Relaxed structures: Hf2S3Se

In Hf2S3Se, every Hf atom was replaced by Ti, Ge, Zr or Mo. Each began in the structure of Hf2S3Se, and the atoms and the lattice relaxed within its symmetry.

Hf2S3Se (Pm), relaxed in vdW-DF3-opt1 (Quantum ESPRESSO):
{"group": "Pm", "cell": {"a": 5.911, "b": 3.639, "c": 6.3, "beta": 90.11}, "sites": [["Hf", "1a", 0.9918, 0, 0.9979], ["Hf", "1b", 0.9956, 0.5, 0.5023], ["S", "1a", 0.2392, 0, 0.6673], ["S", "1a", 0.7539, 0, 0.3326], ["S", "1b", 0.7506, 0.5, 0.8331], ["Se", "1b", 0.269, 0.5, 0.1668]]}

Ti2S3Se (Pm), relaxed in rev-vdW-DF2 (CP2K):
{"group": "Pm", "cell": {"a": 5.828, "b": 3.424, "c": 5.934, "beta": 90.06}, "sites": [["S", "1a", 0.2395, 0, 0.6668], ["S", "1a", 0.7558, 0, 0.3324], ["S", "1b", 0.7507, 0.5, 0.8335], ["Se", "1b", 0.2698, 0.5, 0.1672], ["Ti", "1a", 0.99, 0, 0.996], ["Ti", "1b", 0.9942, 0.5, 0.5042]]}

Ge2S3Se (Pm), relaxed in rev-vdW-DF2 (CP2K):
{"group": "Pm", "cell": {"a": 5.836, "b": 3.519, "c": 6.09, "beta": 90.01}, "sites": [["Ge", "1a", 0.994, 0, 0.997], ["Ge", "1b", 0.9983, 0.5, 0.5026], ["S", "1a", 0.2361, 0, 0.6695], ["S", "1a", 0.7561, 0, 0.3348], ["S", "1b", 0.7535, 0.5, 0.831], ["Se", "1b", 0.2619, 0.5, 0.1651]]}

Zr2S3Se (Pm), relaxed in vdW-DF3-opt1 (Quantum ESPRESSO):
{"group": "Pm", "cell": {"a": 5.882, "b": 3.666, "c": 6.347, "beta": 90.09}, "sites": [["S", "1a", 0.2419, 0, 0.6671], ["S", "1a", 0.7518, 0, 0.3327], ["S", "1b", 0.748, 0.5, 0.8333], ["Se", "1b", 0.2716, 0.5, 0.1668], ["Zr", "1a", 0.9912, 0, 0.9976], ["Zr", "1b", 0.9956, 0.5, 0.5024]]}

Zr2S3Se (Pm), relaxed in rev-vdW-DF2 (CP2K):
{"group": "Pm", "cell": {"a": 5.929, "b": 3.689, "c": 6.387, "beta": 90.17}, "sites": [["S", "1a", 0.2418, 0, 0.6678], ["S", "1a", 0.7521, 0, 0.3329], ["S", "1b", 0.748, 0.5, 0.8325], ["Se", "1b", 0.2716, 0.5, 0.1668], ["Zr", "1a", 0.9903, 0, 0.9976], ["Zr", "1b", 0.9963, 0.5, 0.5024]]}

Mo2S3Se (Pm), relaxed in rev-vdW-DF2 (CP2K):
{"group": "Pm", "cell": {"a": 5.84, "b": 3.229, "c": 6.087, "beta": 90.51}, "sites": [["Mo", "1a", 0.9419, 0, 0.9825], ["Mo", "1b", 0.5552, 0.5, 0.0041], ["S", "1a", 0.3254, 0, 0.783], ["S", "1a", 0.6651, 0, 0.2747], ["S", "1b", 0.8356, 0.5, 0.7112], ["Se", "1b", 0.1769, 0.5, 0.2445]]}

Ge2S3Se (Pm), held on the lattice of Hf2S3Se, relaxed in rev-vdW-DF2 (CP2K):
{"group": "Pm", "cell": {"a": 5.931, "b": 3.649, "c": 6.31, "beta": 90.2}, "sites": [["Ge", "1a", 0.9971, 0, 0.9961], ["Ge", "1b", 0.996, 0.5, 0.5031], ["S", "1a", 0.2282, 0, 0.6695], ["S", "1a", 0.763, 0, 0.3336], ["S", "1b", 0.7614, 0.5, 0.8315], ["Se", "1b", 0.2545, 0.5, 0.1662]]}
